Relaxed structures: SnSi5C6

A uniaxial stress strained SnSi5C6 along [0001]. Positive strain is tensile. Indices refer to the conventional cell of the ordered crystal (P3m1). The atoms and the rest of the lattice relaxed, so that the only stress is the imposed one.

SnSi5C6 (P3m1), -1.5% uniaxial strain along [0001], relaxed in PBEsol:
{"group": "P3m1", "cell": {"a": 3.164, "c": 15.339}, "sites": [["C", "1a", 0, 0, 0.3771], ["C", "1a", 0, 0, 0.8587], ["C", "1b", "1/3", "2/3", 0.0588], ["C", "1b", "1/3", "2/3", 0.6993], ["C", "1c", "2/3", "1/3", 0.2165], ["C", "1c", "2/3", "1/3", 0.5386], ["Si", "1a", 0, 0, 0.4993], ["Si", "1b", "1/3", "2/3", 0.1779], ["Si", "1b", "1/3", "2/3", 0.8213], ["Si", "1c", "2/3", "1/3", 0.3384], ["Si", "1c", "2/3", "1/3", 0.6605], ["Sn", "1a", 0, 0, 0.9997]]}

SnSi5C6 (P3m1), -3% uniaxial strain along [0001], relaxed in PBEsol:
{"group": "P3m1", "cell": {"a": 3.171, "c": 15.105}, "sites": [["C", "1a", 0, 0, 0.3767], ["C", "1a", 0, 0, 0.8584], ["C", "1b", "1/3", "2/3", 0.0583], ["C", "1b", "1/3", "2/3", 0.699], ["C", "1c", "2/3", "1/3", 0.2161], ["C", "1c", "2/3", "1/3", 0.5383], ["Si", "1a", 0, 0, 0.4997], ["Si", "1b", "1/3", "2/3", 0.1782], ["Si", "1b", "1/3", "2/3", 0.8218], ["Si", "1c", "2/3", "1/3", 0.3387], ["Si", "1c", "2/3", "1/3", 0.6609], ["Sn", "1a", 0, 0, 0.0001]]}

SnSi5C6 (P3m1), -4.5% uniaxial strain along [0001], relaxed in PBEsol:
{"group": "P3m1", "cell": {"a": 3.179, "c": 14.872}, "sites": [["C", "1a", 0, 0, 0.3761], ["C", "1a", 0, 0, 0.858], ["C", "1b", "1/3", "2/3", 0.0578], ["C", "1b", "1/3", "2/3", 0.6986], ["C", "1c", "2/3", "1/3", 0.2156], ["C", "1c", "2/3", "1/3", 0.5378], ["Si", "1a", 0, 0, 0.5], ["Si", "1b", "1/3", "2/3", 0.1787], ["Si", "1b", "1/3", "2/3", 0.8223], ["Si", "1c", "2/3", "1/3", 0.3392], ["Si", "1c", "2/3", "1/3", 0.6614], ["Sn", "1a", 0, 0, 0.0006]]}

SnSi5C6 (P3m1), -4.5% uniaxial strain along [0001], other dimensions held, relaxed in PBEsol:
{"group": "P3m1", "cell": {"a": 3.158, "c": 14.872}, "sites": [["C", "1a", 0, 0, 0.3763], ["C", "1a", 0, 0, 0.858], ["C", "1b", "1/3", "2/3", 0.0581], ["C", "1b", "1/3", "2/3", 0.6986], ["C", "1c", "2/3", "1/3", 0.2158], ["C", "1c", "2/3", "1/3", 0.5379], ["Si", "1a", 0, 0, 0.5], ["Si", "1b", "1/3", "2/3", 0.1788], ["Si", "1b", "1/3", "2/3", 0.8221], ["Si", "1c", "2/3", "1/3", 0.3392], ["Si", "1c", "2/3", "1/3", 0.6613], ["Sn", "1a", 0, 0, 0.0002]]}
